Relaxed structures from a DFT study of Sn on Li's site in LiTaO3 (R3c)

They can include metastable forms and reference structures, such as a clean host or a free molecule. Learned potentials proposed many of the starting structures, and made any amorphous part.

A periodic cell (Li15O48SnTa16, charge +3), relaxed in r2SCAN:
80
Lattice="5.1374 -8.8982 0 -5.1374 -8.8982 0 -5.1374 -2.9661 -9.201" pbc="T T T"
Li -7.647 -16.276 -9.162
Li -2.628 -16.285 -9.165
Li -5.126 -11.929 -9.168
Sn 0.002 -11.868 -9.111
Ta -7.553 -10.319 -8.486
Ta -2.703 -10.278 -8.483
Ta -5.16 -6.097 -8.488
Ta -5.137 -14.829 -8.449
O -4.216 -19.55 -7.614
O -1.511 -11.672 -7.613
O -4.545 -4.37 -7.616
O -4.118 -16.154 -7.515
O -6.793 -15.045 -7.515
O -1.65 -15.041 -7.511
O -4.493 -13.282 -7.521
O -6.696 -11.705 -7.51
O -4.241 -10.561 -7.488
O -7.025 -8.84 -7.49
O -1.918 -8.842 -7.519
O -4.138 -7.29 -7.489
Li -5.121 -17.796 -6.926
Li -7.719 -13.354 -6.933
Li -2.569 -13.336 -6.925
Li -5.134 -8.895 -6.722
Ta -2.583 -16.305 -6.146
Ta -5.135 -11.885 -6.146
Ta 0.003 -11.869 -6.055
Ta -2.552 -7.405 -6.144
O -3.584 -17.653 -5.228
O -3.23 -14.778 -5.197
O -6.13 -13.204 -5.192
O -0.993 -13.214 -5.218
O -3.468 -12.074 -5.225
O -5.765 -10.337 -5.214
O -0.668 -10.328 -5.22
O -3.57 -8.724 -5.211
O -6.07 -7.626 -5.207
O -0.909 -7.608 -5.193
O -3.215 -5.862 -5.229
O -3.471 -3.151 -5.214
Li -5.135 -14.828 -4.617
Li -7.669 -10.352 -4.592
Li -2.607 -10.367 -4.588
Li -5.126 -5.971 -4.589
Ta -2.588 -13.378 -3.885
Ta -5.137 -8.898 -3.87
Ta -0.017 -8.865 -3.886
Ta -2.53 -4.448 -3.884
O -1.644 -18.014 -2.91
O -1.565 -14.655 -2.902
O -4.23 -13.541 -2.905
O 0.929 -13.531 -2.921
O -1.907 -11.83 -2.925
O -4.12 -10.212 -2.91
O 0.984 -10.225 -2.92
O -1.631 -9.107 -2.9
O -4.5 -7.36 -2.912
O 0.666 -7.36 -2.906
O -1.569 -5.789 -2.904
O -1.928 -2.923 -2.907
Li -2.516 -16.322 -2.29
Li -5.148 -11.816 -2.292
Li -2.598 -7.447 -2.296
Li 0 -11.861 -2.244
Ta 0.063 -14.743 -1.637
Ta -2.521 -10.48 -1.638
Ta 2.465 -10.377 -1.637
Ta 0.001 -5.935 -1.641
O -0.97 -16.192 -0.652
O -3.261 -8.86 -0.654
O -0.632 -13.296 -0.614
O -3.585 -11.693 -0.604
O 1.562 -11.697 -0.61
O -0.925 -10.596 -0.609
O 1.951 -8.839 -0.61
O -0.983 -7.282 -0.627
O -3.491 -6.157 -0.603
O 1.656 -6.107 -0.622
O -0.672 -4.407 -0.626
O -0.901 -1.644 -0.65

A periodic cell (Li15O48SnTa16, charge +1), relaxed in r2SCAN:
80
Lattice="5.1374 -8.8982 0 -5.1374 -8.8982 0 -5.1374 -2.9661 -9.201" pbc="T T T"
Li -7.676 -16.283 -9.144
Li -2.608 -16.297 -9.149
Li -5.128 -11.893 -9.144
Ta -7.59 -10.339 -8.455
Ta -2.671 -10.289 -8.455
Ta -5.171 -6.054 -8.456
Ta -5.143 -14.824 -8.426
O -4.166 -19.516 -7.566
O -1.56 -11.633 -7.567
O -4.554 -4.419 -7.571
O -4.134 -16.162 -7.487
O -6.804 -15.026 -7.491
O -1.659 -15.043 -7.463
O -4.48 -13.282 -7.492
O -6.691 -11.699 -7.461
O -4.266 -10.551 -7.473
O -7.01 -8.817 -7.48
O -1.929 -8.83 -7.467
O -4.143 -7.306 -7.472
Li -2.551 -13.316 -6.901
Li 0.007 -8.922 -6.907
Li -2.607 -4.439 -6.902
Li -5.139 -8.894 -6.751
Ta -0.003 -11.863 -6.169
Ta -2.573 -16.312 -6.139
Ta -5.139 -11.862 -6.137
Ta -2.572 -7.413 -6.137
O -1.031 -13.172 -5.263
O -0.624 -10.308 -5.267
O -3.487 -3.193 -5.262
O -3.556 -17.663 -5.206
O -3.237 -14.775 -5.194
O -6.126 -13.204 -5.187
O -3.475 -12.032 -5.204
O -5.771 -10.331 -5.164
O -3.575 -8.722 -5.161
O -6.076 -7.622 -5.156
O -0.914 -7.592 -5.19
O -3.247 -5.876 -5.211
Li -0.039 -14.81 -4.579
Li -2.539 -10.351 -4.579
Li -0.002 -5.927 -4.573
Li -2.563 -1.513 -4.581
Ta -2.59 -13.345 -3.898
Ta -0.001 -8.878 -3.899
Ta -2.563 -4.456 -3.897
Ta -5.143 -8.893 -3.824
O -1.537 -14.63 -2.969
O -1.639 -9.139 -2.971
O -1.965 -2.9 -2.972
O -4.22 -13.521 -2.906
O 0.91 -13.497 -2.926
O -1.876 -11.824 -2.931
O 0.96 -10.246 -2.925
O 0.663 -7.368 -2.911
O -1.592 -5.779 -2.904
O -1.644 -18.006 -2.843
O -4.134 -10.203 -2.84
O -4.506 -7.361 -2.849
Li -2.572 -7.464 -2.257
Li -2.524 -16.276 -2.249
Li -0.002 -11.857 -2.223
Li -0.054 -2.938 -2.246
Ta 0.02 -14.707 -1.61
Ta -2.479 -10.46 -1.611
Ta 2.448 -10.422 -1.609
Ta -0.005 -5.93 -1.603
O -1.183 -15.883 -0.649
O -0.66 -13.231 -0.609
O -3.579 -11.661 -0.581
O 1.511 -11.745 -0.609
O -0.864 -10.598 -0.602
O 1.958 -8.856 -0.587
O -2.892 -8.826 -0.649
O -0.928 -7.238 -0.569
O -3.525 -6.154 -0.58
O 1.593 -6.072 -0.568
O -0.675 -4.453 -0.587
O -1.075 -1.954 -0.634
Sn -5.138 -8.896 -0.279

A periodic cell (Li15O48SnTa16, charge +2, atomic moments summing to 0.8 μB), relaxed in r2SCAN:
80
Lattice="5.1374 -8.8982 0 -5.1374 -8.8982 0 -5.1374 -2.9661 -9.201" pbc="T T T"
Li -7.659 -16.281 -9.158
Li -2.615 -16.292 -9.159
Li -5.123 -11.914 -9.162
Ta -7.562 -10.33 -8.48
Ta -2.688 -10.282 -8.478
Ta -5.164 -6.083 -8.481
Ta -5.138 -14.83 -8.441
O -4.199 -19.547 -7.625
O -1.52 -11.659 -7.619
O -4.551 -4.384 -7.626
O -4.124 -16.16 -7.502
O -6.797 -15.039 -7.505
O -1.65 -15.048 -7.489
O -4.485 -13.284 -7.508
O -6.689 -11.7 -7.486
O -4.25 -10.558 -7.479
O -7.015 -8.832 -7.486
O -1.926 -8.839 -7.493
O -4.139 -7.301 -7.481
Li -5.119 -17.814 -6.942
Li -7.731 -13.348 -6.945
Li -2.556 -13.323 -6.944
Li -5.135 -8.896 -6.723
Ta -2.574 -16.312 -6.143
Ta -5.134 -11.874 -6.141
Ta 0.002 -11.87 -6.12
Ta -2.562 -7.414 -6.143
O -1.007 -13.198 -5.251
O -0.646 -10.323 -5.256
O -3.476 -3.173 -5.252
O -3.568 -17.665 -5.225
O -3.231 -14.78 -5.198
O -6.125 -13.206 -5.193
O -3.467 -12.053 -5.219
O -5.763 -10.337 -5.184
O -3.572 -8.723 -5.181
O -6.072 -7.629 -5.178
O -0.91 -7.603 -5.194
O -3.232 -5.871 -5.226
Li -5.134 -14.831 -4.618
Li -7.682 -10.38 -4.597
Li -2.573 -10.362 -4.592
Li -5.144 -5.947 -4.593
Ta -2.585 -13.364 -3.897
Ta -0.005 -8.877 -3.899
Ta -2.546 -4.456 -3.899
Ta -5.138 -8.898 -3.833
O -1.643 -18.01 -2.871
O -1.551 -14.644 -2.936
O -4.222 -13.532 -2.91
O 0.92 -13.513 -2.932
O -1.885 -11.83 -2.936
O -4.127 -10.212 -2.869
O 0.973 -10.242 -2.93
O -1.629 -9.127 -2.939
O -4.499 -7.363 -2.875
O 0.668 -7.369 -2.914
O -1.581 -5.787 -2.908
O -1.947 -2.916 -2.943
Li -2.52 -16.298 -2.271
Li -2.577 -7.46 -2.278
Li -0.033 -2.932 -2.276
Li 0.001 -11.862 -2.248
Ta 0.047 -14.725 -1.626
Ta -2.497 -10.475 -1.629
Ta 2.459 -10.402 -1.627
Ta 0 -5.934 -1.633
O -1.073 -16.023 -0.639
O -0.645 -13.263 -0.614
O -3.576 -11.684 -0.596
O 1.538 -11.723 -0.612
O -0.891 -10.598 -0.606
O -3.061 -8.851 -0.644
O 1.955 -8.851 -0.601
O -0.954 -7.264 -0.607
O -3.503 -6.152 -0.594
O 1.627 -6.095 -0.604
O -0.671 -4.434 -0.612
O -0.998 -1.815 -0.635
Sn -5.133 -8.899 -0.082

A periodic cell (Li37O114SnTa38, charge +3), relaxed in r2SCAN:
190
Lattice="7.706 10.3812 4.6005 12.8434 -1.483 -4.6005 -5.1374 11.8642 -4.6005" pbc="T T T"
Sn 7.707 10.379 -9.122
O 8.31 8.976 -7.641
O 6.189 10.56 -7.642
O 8.62 11.605 -7.642
Li 5.133 8.904 -6.903
Li 10.269 8.889 -6.905
Li 7.715 13.345 -6.903
Ta 10.308 5.931 -6.166
Ta 2.554 10.351 -6.166
Ta 10.259 14.856 -6.165
Ta 7.707 10.379 -6.09
O 9.624 7.476 -5.257
O 4.233 10.172 -5.257
O 9.264 13.492 -5.256
O 12.198 3.008 -5.232
O 9.279 4.614 -5.222
O 6.79 5.718 -5.236
O 11.935 5.728 -5.218
O 4.497 7.464 -5.238
O 1.564 9.045 -5.217
O 6.716 9.038 -5.246
O 11.838 9.058 -5.237
O -0.923 10.178 -5.231
O 9.365 10.193 -5.247
O 1.928 11.902 -5.223
O 7.041 11.91 -5.247
O 12.203 11.917 -5.236
O 4.129 13.505 -5.235
O 6.787 14.617 -5.238
O 11.914 14.624 -5.223
O 9.622 16.368 -5.218
O 11.847 17.955 -5.23
Li 10.286 2.999 -4.588
Li 2.567 7.402 -4.57
Li 7.712 7.396 -4.559
Li 12.855 7.416 -4.57
Li 0.026 11.835 -4.589
Li 5.121 11.865 -4.559
Li 10.287 11.875 -4.559
Li 7.699 16.318 -4.57
Li 12.809 16.303 -4.588
Ta 10.135 0.086 -3.92
Ta 7.728 4.448 -3.895
Ta 12.851 4.442 -3.87
Ta -0.008 8.892 -3.87
Ta 5.113 8.893 -3.877
Ta 10.29 8.877 -3.877
Ta 2.559 13.326 -3.895
Ta -2.422 13.422 -3.92
Ta 7.715 13.369 -3.877
Ta 12.832 13.364 -3.895
Ta 15.406 17.63 -3.92
Ta 10.276 17.804 -3.87
O 8.599 -0.178 -2.913
O 5.777 1.531 -2.938
O 10.926 1.523 -2.946
O 3.565 3.123 -2.934
O 8.71 3.115 -2.938
O 13.864 3.109 -2.939
O 6.055 4.243 -2.934
O 11.197 4.23 -2.934
O 3.211 5.985 -2.939
O 8.35 5.975 -2.933
O 13.49 5.97 -2.926
O 0.995 7.576 -2.925
O 6.141 7.582 -2.94
O 11.282 7.562 -2.934
O -1.669 8.683 -2.939
O 3.478 8.692 -2.934
O 8.629 8.686 -2.945
O 13.76 8.685 -2.939
O 0.635 10.433 -2.935
O 5.778 10.429 -2.946
O 10.912 10.423 -2.941
O 16.062 10.422 -2.935
O -1.574 12.02 -2.944
O 3.57 12.025 -2.933
O 8.712 12.026 -2.945
O 13.847 12.018 -2.933
O 0.913 13.144 -2.938
O 6.066 13.135 -2.941
O 11.199 13.14 -2.933
O 16.334 13.134 -2.937
O -1.884 14.886 -2.913
O 3.218 14.878 -2.934
O 8.359 14.886 -2.934
O 13.496 14.882 -2.939
O 16.404 16.432 -2.912
O 1.008 16.475 -2.937
O 6.148 16.47 -2.938
O 11.287 16.478 -2.934
O 3.492 17.595 -2.934
O 8.634 17.595 -2.925
O 13.767 17.597 -2.945
O 10.924 19.348 -2.94
Li 10.277 5.926 -2.288
Li 15.382 5.913 -2.283
Li 0.001 5.964 -2.283
Li 5.138 5.952 -2.278
Li 2.564 10.378 -2.288
Li 7.706 10.379 -2.283
Li 12.823 10.369 -2.279
Li 5.156 14.815 -2.278
Li 10.277 14.832 -2.288
Li 7.735 19.26 -2.283
Li 7.676 1.503 -2.242
Li 0.035 14.843 -2.242
Li 15.408 14.791 -2.242
Ta 0.055 3.06 -1.67
Ta 17.872 7.412 -1.67
Ta 5.193 20.666 -1.67
Ta 10.279 2.946 -1.594
Ta 5.161 3.004 -1.63
Ta 2.563 7.409 -1.58
Ta 7.706 7.414 -1.592
Ta 12.851 7.41 -1.58
Ta -0.017 11.868 -1.594
Ta 5.14 11.862 -1.592
Ta 10.275 11.861 -1.592
Ta 15.367 11.862 -1.63
Ta 2.592 16.272 -1.63
Ta 7.706 16.32 -1.579
Ta 12.858 16.324 -1.594
O 1.87 0.038 -0.677
O 4.134 1.612 -0.66
O 19.582 10.495 -0.678
O 17.087 11.67 -0.661
O 1.901 17.858 -0.66
O 1.67 20.606 -0.678
O 1.643 2.747 -0.628
O 6.774 2.748 -0.639
O 4.482 4.485 -0.627
O 9.62 4.486 -0.635
O 1.554 6.087 -0.635
O 6.69 6.096 -0.637
O 11.838 6.087 -0.637
O 4.209 7.203 -0.629
O 9.354 7.202 -0.634
O 14.501 7.197 -0.636
O 1.924 8.949 -0.638
O 7.064 8.946 -0.641
O 12.207 8.94 -0.629
O 17.349 8.946 -0.629
O 4.131 10.543 -0.633
O 9.271 10.54 -0.639
O 14.425 10.535 -0.626
O 11.925 11.641 -0.638
O 1.646 11.671 -0.635
O 6.787 11.654 -0.641
O 4.506 13.403 -0.638
O 9.636 13.395 -0.634
O 14.783 13.389 -0.639
O 1.564 15.004 -0.638
O 6.705 14.997 -0.627
O 11.856 14.983 -0.634
O 4.214 16.12 -0.627
O 9.359 16.104 -0.637
O 7.066 17.855 -0.636
O 4.128 19.448 -0.628
Li 7.681 4.446 -0.001
Li 2.561 4.485 0.024
Li 5.143 8.897 -0.031
Li 10.272 8.899 -0.031
Li 15.384 8.869 0.023
Li 7.706 13.34 -0.031
Li 12.857 13.323 -0.001
Li 2.581 13.367 -0.001
Li 5.175 17.782 0.024
Ta 5.132 5.925 0.71
Ta 10.259 5.882 0.674
Ta 2.535 10.417 0.674
Ta 7.706 10.379 0.695
Ta 12.85 10.377 0.71
Ta 5.136 14.835 0.71
Ta 10.325 14.838 0.674
O 3.484 5.716 1.674
O 10.935 7.441 1.659
O 5.771 7.463 1.673
O 3.546 9.053 1.66
O 8.71 9.06 1.666
O 13.857 9.055 1.675
O 6.061 10.171 1.666
O 11.201 10.163 1.673
O 8.348 11.91 1.665
O 6.147 13.514 1.674
O 8.637 14.646 1.66
O 5.779 16.369 1.674
Li 7.692 7.426 2.267
Li 10.27 11.843 2.265
Li 5.157 11.867 2.268

A periodic cell (Li37O114SnTa38, charge +1), relaxed in r2SCAN:
190
Lattice="7.706 10.3812 4.6005 12.8434 -1.483 -4.6005 -5.1374 11.8642 -4.6005" pbc="T T T"
O 8.301 8.922 -7.569
O 6.144 10.598 -7.569
O 8.674 11.628 -7.567
Li 5.141 8.91 -6.892
Li 10.26 8.895 -6.892
Li 7.713 13.336 -6.894
Ta 10.294 5.93 -6.163
Ta 2.558 10.364 -6.163
Ta 7.706 10.381 -6.165
Ta 10.266 14.847 -6.162
O 12.201 3.104 -5.247
O 9.284 4.609 -5.205
O 6.788 5.732 -5.217
O 11.933 5.758 -5.208
O 4.491 7.457 -5.208
O 9.622 7.469 -5.234
O 1.589 9.034 -5.206
O 6.7 9.062 -5.24
O 11.848 9.06 -5.206
O -0.843 10.13 -5.246
O 4.226 10.181 -5.234
O 9.352 10.17 -5.241
O 1.919 11.903 -5.207
O 7.068 11.913 -5.241
O 12.193 11.912 -5.218
O 4.139 13.502 -5.216
O 9.273 13.497 -5.231
O 6.78 14.629 -5.208
O 11.917 14.634 -5.207
O 9.598 16.355 -5.208
O 11.762 17.912 -5.245
Li 10.296 2.985 -4.568
Li 2.575 7.401 -4.553
Li 7.703 7.42 -4.559
Li 12.852 7.427 -4.553
Li 0.008 11.838 -4.568
Li 5.144 11.863 -4.559
Li 10.272 11.858 -4.559
Li 7.691 16.314 -4.553
Li 12.817 16.319 -4.57
Ta 10.179 0.073 -3.864
Ta 7.719 4.456 -3.878
Ta 12.848 4.463 -3.862
Ta 0.008 8.886 -3.861
Ta 5.131 8.902 -3.875
Ta 10.273 8.89 -3.874
Ta 2.567 13.33 -3.879
Ta -2.458 13.391 -3.863
Ta 7.712 13.35 -3.875
Ta 12.828 13.356 -3.878
Ta 15.395 17.678 -3.863
Ta 10.259 17.794 -3.861
O 8.57 -0.177 -2.905
O 5.778 1.539 -2.928
O 10.913 1.548 -2.894
O 3.562 3.121 -2.904
O 8.704 3.134 -2.908
O 13.851 3.122 -2.925
O 11.201 4.247 -2.908
O 6.058 4.264 -2.929
O 3.219 5.984 -2.925
O 8.355 5.987 -2.917
O 13.492 5.996 -2.92
O 1.013 7.564 -2.918
O 6.147 7.591 -2.919
O 11.27 7.574 -2.92
O -1.655 8.69 -2.926
O 3.491 8.699 -2.921
O 8.624 8.696 -2.919
O 13.757 8.696 -2.925
O 0.645 10.423 -2.908
O 5.785 10.429 -2.92
O 10.902 10.428 -2.921
O 16.065 10.425 -2.907
O -1.549 12.022 -2.892
O 3.575 12.017 -2.916
O 8.706 12.021 -2.917
O 13.827 12.015 -2.928
O 0.929 13.141 -2.909
O 6.067 13.128 -2.92
O 11.187 13.142 -2.916
O 16.327 13.135 -2.928
O -1.872 14.913 -2.906
O 3.231 14.868 -2.929
O 8.355 14.874 -2.921
O 13.483 14.872 -2.91
O 16.417 16.41 -2.904
O 1.01 16.473 -2.926
O 6.14 16.467 -2.924
O 11.271 16.477 -2.906
O 3.489 17.601 -2.907
O 8.61 17.587 -2.919
O 13.753 17.576 -2.893
O 10.92 19.334 -2.927
Li 10.274 5.935 -2.264
Li 15.37 5.908 -2.26
Li 0 5.979 -2.261
Li 5.141 5.952 -2.269
Li 2.571 10.379 -2.264
Li 7.705 10.38 -2.255
Li 12.822 10.374 -2.27
Li 5.153 14.816 -2.27
Li 10.27 14.828 -2.263
Li 7.746 19.255 -2.26
Li 7.685 1.501 -2.244
Li 0.025 14.837 -2.244
Li 15.404 14.803 -2.243
Ta 5.171 2.994 -1.594
Ta 10.274 2.964 -1.566
Ta 0.02 3.091 -1.631
Ta 2.571 7.421 -1.569
Ta 7.709 7.416 -1.57
Ta 12.837 7.414 -1.57
Ta 17.861 7.369 -1.631
Ta -0.001 11.864 -1.566
Ta 5.137 11.86 -1.57
Ta 10.271 11.865 -1.569
Ta 15.37 11.879 -1.595
Ta 2.577 16.269 -1.595
Ta 7.71 16.308 -1.569
Ta 12.844 16.313 -1.566
Ta 5.237 20.682 -1.631
O 2.248 0.066 -0.658
O 19.369 10.812 -0.658
O 1.499 20.273 -0.653
O 4.214 1.699 -0.565
O 1.609 2.733 -0.6
O 6.81 2.766 -0.63
O 4.485 4.512 -0.637
O 9.615 4.504 -0.615
O 1.577 6.103 -0.606
O 6.704 6.091 -0.623
O 11.832 6.085 -0.629
O 4.222 7.209 -0.634
O 9.355 7.216 -0.609
O 14.477 7.213 -0.608
O 7.072 8.948 -0.6
O 17.377 8.928 -0.601
O 1.923 8.959 -0.631
O 12.197 8.951 -0.635
O 4.14 10.538 -0.607
O 9.266 10.55 -0.598
O 14.401 10.527 -0.635
O 6.781 11.649 -0.599
O 1.662 11.669 -0.614
O 11.923 11.659 -0.625
O 16.972 11.699 -0.567
O 4.492 13.397 -0.626
O 9.625 13.393 -0.608
O 14.751 13.414 -0.631
O 1.56 14.968 -0.628
O 6.7 14.986 -0.634
O 11.844 14.973 -0.612
O 4.233 16.108 -0.637
O 9.365 16.103 -0.631
O 1.935 17.753 -0.572
O 7.066 17.831 -0.608
O 4.13 19.487 -0.599
Li 2.563 4.459 0.039
Li 7.699 4.451 0.036
Li 5.14 8.885 0.012
Li 10.285 8.906 0.012
Li 15.406 8.887 0.038
Li 12.846 13.339 0.037
Li 2.575 13.353 0.036
Li 7.693 13.351 0.012
Li 5.15 17.796 0.038
Ta 5.123 5.916 0.71
Ta 10.261 5.899 0.71
Ta 2.546 10.409 0.711
Ta 7.705 10.38 0.735
Ta 12.863 10.378 0.709
Ta 5.128 14.85 0.709
Ta 10.309 14.835 0.711
O 5.748 7.471 1.631
O 11.204 10.142 1.629
O 6.164 13.533 1.63
O 3.482 5.73 1.685
O 10.969 7.437 1.662
O 3.522 9.028 1.664
O 8.719 9.073 1.728
O 13.846 9.051 1.686
O 6.065 10.158 1.727
O 8.332 11.915 1.725
O 8.624 14.682 1.663
O 5.788 16.366 1.684
Li 7.663 7.419 2.331
Li 10.285 11.823 2.325
Li 5.166 11.895 2.331
Sn 7.706 10.381 4.323

A periodic cell (Li37O114SnTa38, charge +2, atomic moments summing to 0.8 μB), relaxed in r2SCAN:
190
Lattice="7.706 10.3812 4.6005 12.8434 -1.483 -4.6005 -5.1374 11.8642 -4.6005" pbc="T T T"
O 8.303 8.962 -7.64
O 6.18 10.576 -7.639
O 8.639 11.608 -7.641
Li 5.141 8.909 -6.92
Li 10.263 8.895 -6.92
Li 7.715 13.339 -6.919
Ta 10.301 5.931 -6.169
Ta 2.557 10.359 -6.169
Ta 10.264 14.852 -6.169
Ta 7.708 10.381 -6.138
O 9.621 7.475 -5.252
O 6.711 9.05 -5.258
O 4.233 10.179 -5.252
O 9.36 10.184 -5.259
O 7.054 11.912 -5.259
O 9.27 13.492 -5.251
O 12.199 3.062 -5.244
O 9.281 4.615 -5.217
O 6.789 5.725 -5.23
O 11.934 5.745 -5.218
O 4.496 7.461 -5.227
O 1.579 9.041 -5.216
O 11.845 9.061 -5.225
O -0.878 10.154 -5.243
O 1.927 11.904 -5.22
O 12.201 11.916 -5.231
O 4.134 13.506 -5.229
O 6.783 14.625 -5.226
O 11.916 14.628 -5.219
O 9.611 16.361 -5.218
O 11.803 17.931 -5.242
Li 10.283 2.994 -4.577
Li 2.573 7.404 -4.567
Li 7.707 7.409 -4.566
Li 12.853 7.422 -4.567
Li 0.023 11.844 -4.577
Li 5.134 11.867 -4.566
Li 10.282 11.866 -4.566
Li 7.697 16.315 -4.568
Li 12.817 16.304 -4.576
Ta 10.155 0.088 -3.899
Ta 7.723 4.455 -3.891
Ta 12.849 4.455 -3.871
Ta 0.003 8.89 -3.871
Ta 5.124 8.899 -3.882
Ta 10.281 8.885 -3.882
Ta 2.566 13.33 -3.891
Ta -2.431 13.407 -3.899
Ta 7.714 13.359 -3.882
Ta 12.83 13.358 -3.891
Ta 15.397 17.648 -3.899
Ta 10.267 17.798 -3.871
O 8.584 -0.179 -2.916
O 5.779 1.537 -2.939
O 10.917 1.538 -2.923
O 3.564 3.124 -2.924
O 8.709 3.125 -2.929
O 13.856 3.118 -2.936
O 11.199 4.241 -2.924
O 6.057 4.254 -2.936
O 3.218 5.985 -2.936
O 8.351 5.982 -2.929
O 13.491 5.987 -2.928
O 1.007 7.571 -2.926
O 6.146 7.59 -2.934
O 11.275 7.572 -2.932
O -1.659 8.689 -2.937
O 3.489 8.697 -2.933
O 8.627 8.693 -2.937
O 13.759 8.694 -2.936
O 0.642 10.429 -2.924
O 5.784 10.43 -2.938
O 10.905 10.427 -2.936
O 16.064 10.425 -2.926
O -1.558 12.025 -2.921
O 3.574 12.024 -2.927
O 8.709 12.024 -2.935
O 13.839 12.017 -2.934
O 0.92 13.142 -2.93
O 6.069 13.13 -2.936
O 11.195 13.14 -2.928
O 16.33 13.136 -2.938
O -1.878 14.903 -2.917
O 3.225 14.876 -2.937
O 8.357 14.878 -2.934
O 13.49 14.88 -2.931
O 16.414 16.422 -2.914
O 1.01 16.473 -2.937
O 6.143 16.468 -2.934
O 11.278 16.477 -2.922
O 3.492 17.599 -2.925
O 8.622 17.589 -2.927
O 13.761 17.584 -2.922
O 10.923 19.34 -2.938
Li 7.683 1.501 -2.25
Li 5.141 5.95 -2.279
Li 10.273 5.932 -2.278
Li 15.379 5.911 -2.274
Li 0 5.97 -2.275
Li 2.571 10.381 -2.278
Li 7.706 10.38 -2.269
Li 12.826 10.374 -2.279
Li 5.152 14.818 -2.278
Li 10.275 14.828 -2.278
Li 15.407 14.799 -2.25
Li 7.74 19.26 -2.274
Li 0.029 14.84 -2.25
Ta 0.043 3.079 -1.652
Ta 17.863 7.393 -1.652
Ta 5.216 20.67 -1.651
Ta 5.167 2.998 -1.618
Ta 10.278 2.961 -1.582
Ta 2.569 7.415 -1.58
Ta 7.707 7.419 -1.583
Ta 12.845 7.413 -1.58
Ta -0.003 11.864 -1.582
Ta 5.142 11.861 -1.583
Ta 10.272 11.861 -1.583
Ta 15.371 11.872 -1.617
Ta 2.584 16.271 -1.618
Ta 7.708 16.313 -1.58
Ta 12.847 16.316 -1.582
O 2.069 0.045 -0.661
O 19.48 10.668 -0.66
O 1.573 20.434 -0.659
O 4.173 1.65 -0.625
O 1.634 2.747 -0.621
O 6.791 2.759 -0.636
O 4.486 4.499 -0.637
O 9.617 4.498 -0.63
O 1.568 6.098 -0.624
O 6.699 6.095 -0.635
O 11.836 6.085 -0.639
O 4.217 7.207 -0.635
O 9.355 7.21 -0.625
O 14.488 7.206 -0.625
O 7.071 8.948 -0.618
O 12.204 8.947 -0.636
O 17.358 8.941 -0.622
O 1.923 8.957 -0.641
O 4.137 10.541 -0.624
O 9.269 10.547 -0.616
O 14.415 10.534 -0.635
O 1.657 11.671 -0.629
O 6.784 11.651 -0.617
O 11.925 11.651 -0.636
O 17.037 11.687 -0.626
O 4.501 13.4 -0.637
O 9.632 13.396 -0.626
O 14.768 13.4 -0.636
O 1.565 14.987 -0.634
O 6.703 14.993 -0.634
O 11.85 14.978 -0.628
O 4.223 16.114 -0.636
O 9.365 16.105 -0.641
O 1.914 17.81 -0.627
O 7.069 17.843 -0.626
O 4.132 19.459 -0.62
Li 2.565 4.468 0.028
Li 7.694 4.451 0.017
Li 5.141 8.892 -0.004
Li 10.28 8.901 -0.004
Li 15.4 8.883 0.028
Li 7.703 13.348 -0.004
Li 12.85 13.333 0.017
Li 2.58 13.357 0.017
Li 5.159 17.79 0.028
Ta 5.13 5.922 0.705
Ta 10.262 5.894 0.689
Ta 2.542 10.411 0.69
Ta 7.706 10.381 0.722
Ta 12.856 10.379 0.705
Ta 5.133 14.842 0.705
Ta 10.314 14.838 0.689
O 10.958 7.44 1.65
O 3.485 5.725 1.676
O 5.759 7.468 1.651
O 3.532 9.037 1.653
O 8.716 9.066 1.701
O 13.851 9.055 1.677
O 6.063 10.166 1.7
O 11.204 10.153 1.652
O 8.342 11.915 1.699
O 6.156 13.526 1.653
O 8.629 14.669 1.651
O 5.784 16.368 1.675
Li 7.676 7.428 2.3
Li 10.279 11.83 2.3
Li 5.166 11.883 2.304
Sn 7.708 10.381 4.52
